Crystal record: Sr4Sc2Co2O9 (Fmmm)

The starting structure is that of Ba4Sc2Cu2O9 (Fmmm), with Cu replaced by Co, and Ba replaced by Sr.

Method
VASP relaxed the atoms and the lattice in PBE+U, with PBE PAW potentials (O, Sc_sv, Co, Sr_sv), a 520 eV cutoff, Gaussian smearing of 0.05 eV, U = 3.32 eV on Co d and 4×4×4 k-points along the computed cell's own vectors. r2SCAN was run once at that geometry, with no U, from the same starting spins. The spins are collinear and spin–orbit coupling is left out, so no moment has an orbital part. An atom's moment is the part within a sphere round it, so the atoms' moments needn't add up to the cell's. In a test, such moments on V to Ni lay typically 0.2 to 0.4 μB from measured ordered moments. In a test, a search of spin orders like the one below ended with antiparallel spins for three in four known antiferromagnets, and with parallel ones for seven in eight ferromagnets.

Computing times, on virtual CPUs of a shared Intel Xeon server
Method | k-points | Work | Runs | Total CPU time
PBE+U (VASP) | 4×4×4 | 1 cell of 17 atoms, relaxed | 8 | 1.8 h
r2SCAN (VASP) | 4×4×4 | 1 cell of 17 atoms, fixed geometry | 1 | 43 min
A total includes any relaxation, mostly from another method's geometry, and further runs for band edges, spin states, other properties or references, whose cells and meshes can differ.

A machine-learned potential finds that the relaxed structure, once disturbed, distorts and gains about 8 meV per atom or more. The PBE+U formation energy is against the pure elements, each relaxed by the same method but with no U on Co. It includes the fitted corrections of Wang et al. (2021) that the Materials Project uses: −0.687 eV for each O and −1.638 eV for each Co. In a test on known compounds, such values lay typically 0.05 eV per atom from measured enthalpies, and over 0.18 in one case of ten. It doesn't show whether the crystal is stable against other compounds.

Results
Net spin moment of the 17-atom cell: PBE+U gives 0.00 μB, r2SCAN gives 0.00 μB
Formation energy: PBE+U gives −2.912 eV/atom
Volume: PBE+U gives 15.32 Å³ per atom

In PBE+U the state given has antiparallel spins that cancel, and a gap at the computed k-points. Its spins started with sizes of 4 μB on Co. The crystal was first relaxed from a start with parallel spins, and one other pattern of signs was then tried at that geometry. That lay 75 meV per atom of Co below the first state, so it was relaxed in its turn and is the one given. The first had parallel spins, with a net moment of 6.00 μB for this cell. An order that wasn't tried may lie lower. The relaxation kept the symmetry of the atoms and their starting spins. Any distortions of under 0.02 Å were then averaged out.

Structure
The crystal is orthorhombic (Fmmm). Its 17-atom cell in fractional coordinates:
a, b, c = 8.778, 8.735, 5.802 Å; α, β, γ = 71.05°, 70.25°, 38.7°
O 0.912 0.3084 0.6916
O 0.3084 0.912 0.088
O 0.6916 0.088 0.912
O 0.088 0.6916 0.3084
O 0.7298 0.7298 0.2702
O 0.2702 0.2702 0.7298
O 0.25 0.25 0.25
O 0.75 0.75 0.75
O 0.5 0.5 0.5
Sc 0.5 0 0
Sc 0 0.5 0.5
Co 0.7311 0.2689 0.7311
Co 0.2689 0.7311 0.2689
Sr 0.8896 0.3816 0.1104
Sr 0.3816 0.8896 0.6184
Sr 0.6184 0.1104 0.3816
Sr 0.1104 0.6184 0.8896

Spin moments in μB, in the same order of atoms:
PBE+U: 0.13 −0.13 0.13 −0.13 0.00 0.00 0.00 0.00 0.00 0.00 0.00 2.52 −2.52 0.00 0.00 0.00 0.00
r2SCAN: 0.17 −0.17 0.17 −0.17 0.00 0.00 0.00 0.00 0.00 0.00 0.00 2.46 −2.46 0.00 0.00 0.00 0.00